Relaxed structures: Ba2Sr3Ca4

One point defect at a time was put into Ba2Sr3Ca4: Ca vacancy (next to 2 Ba, 4 Ca and 6 Sr); Sr vacancy (next to 3 Ba, 7 Ca and 2 Sr); Ba interstitial. The perfect cell has 36 atoms. Its lattice was held, and the atoms relaxed.

Ba2Sr3Ca4 (C2/m), relaxed in PBEsol:
{"group": "C2/m", "cell": {"a": 17.604, "b": 5.759, "c": 9.04, "beta": 108.82}, "sites": [["Ba", "4i", 0.1654, 0.5, 0.0053], ["Ca", "4i", 0.059, 0.5, 0.3418], ["Ca", "4i", 0.223, 0, 0.3467], ["Sr", "2a", 0, 0, 0], ["Sr", "4i", 0.1096, 0, 0.6557]]}

A neutral Ca vacancy (next to 2 Ba, 4 Ca and 6 Sr) in Ba2Sr3Ca4 (C2/m), 36-atom cell, relaxed in r2SCAN:
35
Lattice="2.9768 5.8799 -8.8581 2.9768 -5.8799 -8.8581 -15.1027 0 -8.8005" pbc="T T T"
Ca -6.157 -0.019 -23.467
Sr -9.05 -0.027 -20.73
Ca -3.154 -0.007 -20.729
Ba -9.153 -2.94 -17.678
Sr -3.078 -2.94 -17.651
Ba -6.048 0.004 -17.722
Ba -9.212 2.94 -17.665
Ba -0.089 0.002 -17.614
Ca -11.931 -2.94 -14.651
Sr -6.12 -2.94 -14.626
Ca -0.046 -2.94 -14.6
Ca -9.134 0.019 -14.609
Ca -3.038 0.008 -14.646
Ca -12.099 2.94 -14.617
Sr -6.094 2.94 -14.638
Ca -0.197 2.94 -14.615
Sr 2.958 0.195 -14.547
Ca 2.919 -2.94 -11.955
Ca -9.028 -2.94 -11.901
Sr -3.096 -2.94 -11.92
Sr -12.026 0.027 -11.872
Ca -6.131 0.007 -11.871
Ca -0.098 -0.048 -11.943
Ca -9.023 2.94 -11.917
Sr -3.108 2.94 -11.863
Ba 0.019 -2.94 -8.976
Ba -9.024 -0.004 -8.864
Ba 0.058 2.94 -8.879
Sr 2.954 -5.833 -8.845
Sr -6.064 -2.94 -8.844
Ba -3.066 -0.002 -8.756
Sr 2.954 -0.046 -8.845
Ca -6.015 -0.008 -5.788
Sr -0.019 -0.195 -5.688
Ca -3.074 0.048 -3.085

A neutral Ca vacancy (next to 2 Ba, 4 Ca and 6 Sr) in Ba2Sr3Ca4 (C2/m), 36-atom cell, relaxed in PBEsol:
35
Lattice="2.8937 5.7587 -8.5646 2.8937 -5.7587 -8.5646 -14.7099 0 -8.5186" pbc="T T T"
Ca -6.008 -0.013 -22.718
Sr -8.834 -0.017 -20.034
Ca -3.071 -0.004 -20.028
Ba -8.914 -2.879 -17.091
Sr -3.007 -2.879 -17.075
Ba -5.908 0.003 -17.135
Ba -8.957 2.879 -17.088
Ba -0.091 0.006 -17.039
Ca -11.672 -2.879 -14.188
Sr -5.961 -2.879 -14.157
Ca -8.901 0.013 -14.153
Ca -2.972 0.011 -14.179
Ca -11.798 2.879 -14.152
Sr -5.949 2.879 -14.166
Ca -0.042 -2.879 -14.143
Sr 2.875 0.15 -14.096
Ca -0.154 2.879 -14.134
Ca -8.811 -2.879 -11.492
Sr -3.009 -2.879 -11.511
Ca 2.852 -2.879 -11.531
Sr -11.727 0.017 -11.47
Ca -5.964 0.004 -11.464
Ca -0.099 -0.047 -11.524
Ca -8.812 2.879 -11.503
Sr -3.026 2.879 -11.464
Ba 0.004 -2.879 -8.664
Sr 2.875 -5.733 -8.574
Ba -8.801 -0.003 -8.57
Sr 2.875 -0.025 -8.574
Ba 0.041 2.879 -8.606
Sr -5.909 -2.879 -8.546
Ba -2.985 -0.006 -8.475
Ca -5.866 -0.011 -5.615
Sr -0.019 -0.15 -5.532
Ca -2.993 0.047 -2.96

A neutral Sr vacancy (next to 3 Ba, 7 Ca and 2 Sr) in Ba2Sr3Ca4 (C2/m), 36-atom cell, relaxed in r2SCAN:
35
Lattice="2.9768 5.8799 -8.8581 2.9768 -5.8799 -8.8581 -15.1027 0 -8.8005" pbc="T T T"
Ca -6.148 -0.032 -23.43
Sr -9.123 0.005 -20.726
Ca -3.235 0.091 -20.723
Ba -0.159 -0.073 -17.764
Ba -6.021 0.046 -17.652
Ba -9.152 -2.94 -17.59
Ba -9.125 2.94 -17.572
Ca -0.111 -2.94 -14.658
Sr 2.908 -0.033 -14.697
Ca -12.083 -2.94 -14.638
Sr -6.056 -2.94 -14.623
Ca -9.125 0.032 -14.571
Ca -2.969 0.033 -14.578
Ca -12.102 2.94 -14.634
Ca -0.153 2.94 -14.542
Sr -5.923 2.94 -14.41
Ca -9.092 -2.94 -11.932
Sr -3.045 -2.94 -11.91
Ca 2.941 -2.94 -11.888
Ca -6.212 -0.091 -11.865
Ca 0.063 -0.08 -11.945
Sr -12.099 -0.005 -11.868
Ca -9.086 2.94 -11.882
Ca 2.952 2.94 -11.936
Ba -0.047 2.94 -9.047
Ba -0.037 -2.94 -8.878
Sr 2.965 0.027 -8.862
Ba -3.136 0.073 -8.906
Sr -6.103 2.94 -8.884
Sr 2.965 5.853 -8.862
Sr -6.024 -2.94 -8.844
Ba -8.998 -0.046 -8.794
Sr -0.069 0.033 -5.839
Ca -5.946 -0.033 -5.72
Ca -2.913 0.08 -3.087

A neutral Sr vacancy (next to 3 Ba, 7 Ca and 2 Sr) in Ba2Sr3Ca4 (C2/m), 36-atom cell, relaxed in PBEsol:
35
Lattice="2.8937 5.7587 -8.5646 2.8937 -5.7587 -8.5646 -14.7099 0 -8.5186" pbc="T T T"
Ca -5.983 -0.026 -22.686
Sr -8.89 0.004 -20.035
Ca -3.129 0.08 -20.03
Ba -0.148 -0.063 -17.171
Ba -5.882 0.035 -17.082
Ba -8.915 -2.879 -17.026
Ba -8.888 2.879 -17.009
Ca -11.782 -2.879 -14.174
Sr -5.903 -2.879 -14.163
Ca -0.111 -2.879 -14.182
Sr 2.82 -0.027 -14.214
Ca -11.798 2.879 -14.175
Ca -8.877 0.026 -14.121
Ca -2.918 0.026 -14.12
Ca -0.161 2.879 -14.076
Sr -5.788 2.879 -13.976
Ca -8.855 -2.879 -11.519
Sr -2.973 -2.879 -11.501
Ca 2.857 -2.879 -11.475
Ca -6.022 -0.08 -11.466
Ca 0.026 -0.069 -11.522
Sr -11.784 -0.004 -11.47
Ca -8.857 2.879 -11.482
Ca 2.872 2.879 -11.513
Ba -0.064 2.879 -8.732
Sr -5.875 -2.879 -8.561
Ba -0.049 -2.879 -8.575
Sr 2.881 0.025 -8.564
Ba -3.042 0.063 -8.606
Sr -5.922 2.879 -8.612
Sr 2.881 5.734 -8.564
Ba -8.775 -0.035 -8.518
Ca -5.812 -0.026 -5.556
Sr -0.073 0.027 -5.649
Ca -2.867 0.069 -2.957

A neutral Ba interstitial in Ba2Sr3Ca4 (C2/m), 36-atom cell, relaxed in r2SCAN:
37
Lattice="2.9768 5.8799 -8.8581 2.9768 -5.8799 -8.8581 -15.1027 0 -8.8005" pbc="T T T"
Ca -6.299 -0.028 -23.505
Ca -2.761 -0.098 -20.351
Sr -9.352 -0.04 -20.443
Ca -5.908 1.811 -20.068
Ba -9.072 3.479 -18.319
Ba -0.001 0.149 -17.49
Sr -2.947 -2.877 -17.375
Ba -9.299 -2.752 -17.241
Ba -6.109 -0.178 -16.785
Ca -9.325 1.49 -15.227
Ca -12.399 3.38 -14.694
Sr -5.896 3.319 -14.607
Ca -0.038 -2.827 -14.485
Ca -2.813 0.11 -14.486
Sr 2.829 0.212 -14.499
Ca -0.099 3.072 -14.495
Sr -6.037 -3.378 -14.291
Ca -12.218 -2.922 -14.239
Ca -9.084 -1.246 -13.156
Ca -5.886 0.156 -11.978
Sr -12.216 0.633 -12.005
Sr -2.95 -2.832 -11.797
Ca 2.755 -2.751 -11.755
Ca -0.006 0.118 -11.751
Sr -2.954 2.996 -11.757
Ca 2.736 3.096 -11.77
Ba -8.928 3.24 -11.621
Ba -8.918 0.025 -8.95
Sr 2.882 -5.704 -8.842
Sr -6 -2.902 -8.788
Ba -0.107 3.059 -8.769
Ba 0.021 -2.775 -8.702
Ba -3.082 0.063 -8.711
Sr 2.878 0.22 -8.617
Ca -5.813 0.055 -5.65
Sr -0.141 0.122 -5.644
Ca -3.02 0.138 -2.914

A neutral Ba interstitial in Ba2Sr3Ca4 (C2/m), 36-atom cell, relaxed in PBEsol:
37
Lattice="2.8937 5.7587 -8.5646 2.8937 -5.7587 -8.5646 -14.7099 0 -8.5186" pbc="T T T"
Ca -6.114 -0.041 -22.752
Sr -9.12 -0.042 -19.76
Ca -2.71 -0.102 -19.688
Ca -5.781 1.759 -19.396
Ba -8.831 3.4 -17.717
Ba -0.009 0.137 -16.926
Sr -2.904 -2.809 -16.825
Sr -11.899 0.21 -16.827
Ba -9.039 -2.707 -16.671
Ba -5.974 -0.182 -16.238
Ca -9.055 1.462 -14.713
Ca -12.072 3.299 -14.211
Ca -0.093 3.012 -14.053
Sr -5.743 3.248 -14.145
Ca -0.047 -2.77 -14.035
Ca -2.76 0.11 -14.027
Sr 2.742 0.187 -14.035
Sr -5.884 -3.283 -13.827
Ca -11.917 -2.87 -13.79
Ca -8.856 -1.236 -12.731
Ca -5.749 0.181 -11.576
Sr -11.887 0.609 -11.595
Sr -2.878 -2.782 -11.39
Sr -2.866 2.953 -11.361
Ca 2.663 3.027 -11.366
Ca 2.689 -2.696 -11.341
Ca -0.02 0.115 -11.336
Ba -8.732 3.2 -11.232
Ba -8.696 0.042 -8.687
Sr 2.813 -5.591 -8.542
Sr -5.85 -2.844 -8.514
Ba -0.105 3.001 -8.464
Ba 0.003 -2.723 -8.398
Ba -2.997 0.077 -8.446
Ca -5.681 0.061 -5.496
Sr -0.147 0.136 -5.469
Ca -2.948 0.138 -2.793
